Ba2Y2O5 (P4/mmm)

The starting structure is a calculated one from the Open Quantum Materials Database.

The geometry is from HSE06 (VASP, 520 eV cutoff) under symmetry constraints. Single-point runs followed with MS2 (GPAW). Values from r2SCAN (VASP) and the machine-learned potential SevenNet-0 follow a separate relaxation.

Computing times, on virtual CPUs of a shared Intel Xeon server
Method | k-points | One run
HSE06 (VASP) | 4×4×2 | not given
r2SCAN (VASP) | 5×5×3 | not given
MS2 (GPAW) | 5×5×3 | 3.9 min on 4 CPUs
TM (VASP) | 5×5×3 | not given
DSH (VASP) | 3×3×2 | not given
HSE06+BSE (VASP) | 6×6×3 | not given
SevenNet-0 | n/a | under 1 s on 1 CPU
One run is the wall time to compute the 9-atom cell from scratch, at fixed geometry with those k-points, plus any analysis of its bands, orbitals and charges, which differs between methods. One run of DSH (VASP) leaves out the run for its permittivity. Semilocal runs correct the energies, forces and stresses of HSE06 (VASP) for a coarse k-mesh, and a single run's time leaves them out. The time of a method with +BSE in its name includes its semilocal bands and screening, but not the run whose gap it borrows.

A machine-learned potential finds that this structure, once disturbed, distorts and gains at least 18 meV per atom. The HSE06 k-mesh is coarse, which can put its gap about 0.05 eV off.

The crystal is tetragonal (P4/mmm). Its primitive cell in fractional coordinates:
a, b, c = 4.371, 4.371, 8.423 Å; α, β, γ = 90°, 90°, 90°
O 0.5 0.5 0
O 0 0.5 0.2916
O 0 0.5 0.7084
O 0.5 0 0.2916
O 0.5 0 0.7084
Y 0.5 0.5 0.2498
Y 0.5 0.5 0.7502
Ba 0 0 0
Ba 0 0 0.5

Y has 5 O at 2.10 to 2.21 Å.

At 0 K, SevenNet-0 finds it unstable, with imaginary vibration at the zone centre (down to 55i cm⁻¹).

Property | HSE06 | r2SCAN | SevenNet-0 | MS2
Band gap (eV) | 3.56 | 2.53 | n/a | 2.29
Formation energy (eV/atom) | −3.190 | −3.360 | −3.066 | n/a
Volume per atom (Å³) | 17.88 | 17.99 | 18.60 | n/a
Bulk modulus (GPa) | n/a | n/a | 94 | n/a
Harmonic-mean electron mass (m_e) | 0.708 | 0.708 | n/a | n/a

In HSE06 the gap is direct; the valence edge is mainly O p. The hybrid DSH in the program VASP disagrees on the band gap, giving 4.74 eV. Excitons were added by the Bethe-Salpeter equation (HSE06+BSE, in VASP), on r2SCAN bands moved rigidly to the gap of HSE06. The equation's k-mesh and limited bands can put its refractive index 5% off, or 10% near the absorption edge. HSE06's gap is often 1 to 3 eV too narrow in a wide-gap crystal, and about 1 eV in a thin film, which puts the excitons too low by as much, and an index up to 15% too high. In HSE06+BSE, the mean refractive index at 589 nm is 2.06.